MgCd2Hf3N6 (P31m)

MgCd2Hf3N6 was derived from ZnHfN2 (P3m1) by replacing Zn by Mg, then replacing 66.7% of the Mg by Cd in an ordered pattern.

Structure relaxed by HSE06 in our DFT code. Also run on that structure: RPA@r2SCAN (VASP). Relaxed separately: r2SCAN (our DFT code).

Computing times, on virtual CPUs of a shared AMD EPYC server
Method | k-points | One run
HSE06 (our DFT code) | 5×6×6 | 64 s on 6 CPUs
HSE06 (VASP) | 3×3×3 | not given
r2SCAN (our DFT code) | 5×6×6 | 62 s on 1 CPU
rSCAN (Quantum ESPRESSO) | 5×6×6 | not given
N12-SX (VASP) | 3×3×3 | not given
RPA@r2SCAN (VASP) | n/a | not given
One run is the wall time to compute the 12-atom cell from scratch, at fixed geometry with those k-points, plus any analysis of its bands, orbitals and charges, which differs between methods. Semilocal runs correct the energies, forces and stresses of HSE06 (VASP) and N12-SX (VASP) for a coarse k-mesh, and a single run's time leaves them out. The RPA's time for a cell covers about twenty starts of its program, on the primitive cell and several k-meshes, which count as one run.

The RPA's numerical error is about 5 meV per atom in a crystal with a clear gap and 15 in one without, or at times three times that, so it doesn't resolve smaller differences.

Property | HSE06 | r2SCAN | RPA@r2SCAN
Band gap (eV) | 2.87 | 2.15 | n/a
Formation energy (eV/atom) | −1.026 | −1.166 | −1.074
Volume per atom (Å³) | 13.21 | 13.23 | n/a
Harmonic-mean electron mass (m_e) | 0.305 | 0.300 | n/a
Harmonic-mean hole mass (m_e) | 0.45 | 0.46 | n/a

In HSE06 the gap is direct in this ordered cell; the valence edge is mainly N p; the conduction edge is mainly N s and Cd s.

At 0 K, the machine-learned potential SevenNet-l3i5 finds no imaginary vibration at the zone centre. In RPA@r2SCAN (VASP), at the HSE06 geometry, this crystal's energy of mixing from MgHfN2 and CdHfN2 in the P3m1 structure is 2.5 meV/atom. Between two structures, the frozen 4f shell of Hf can add up to 5 meV per atom for each 1% by which their volumes differ.

The crystal is trigonal (P31m). Its primitive cell in extended XYZ format, in Å:
12
Lattice="-5.6121 0 0 0 2.8552 4.9454 0 2.8552 -4.9454" pbc="T T T"
N -3.433 0 0
N -3.574 2.855 -1.648
N -3.433 2.855 1.648
N -1.202 1.951 -3.214
N -1.202 1.951 -0.083
N -1.202 4.663 -1.648
Cd -5.557 0 0
Cd -5.557 2.855 1.648
Mg -0.03 2.855 -1.648
Hf -2.526 3.793 -3.272
Hf -2.526 3.793 -0.025
Hf -2.526 0.98 -1.648

Hf has 6 N at 2.12 to 2.42 Å; Mg has 4 N at 2.07 to 2.15 Å; Cd has 4 N at 2.12 to 2.32 Å.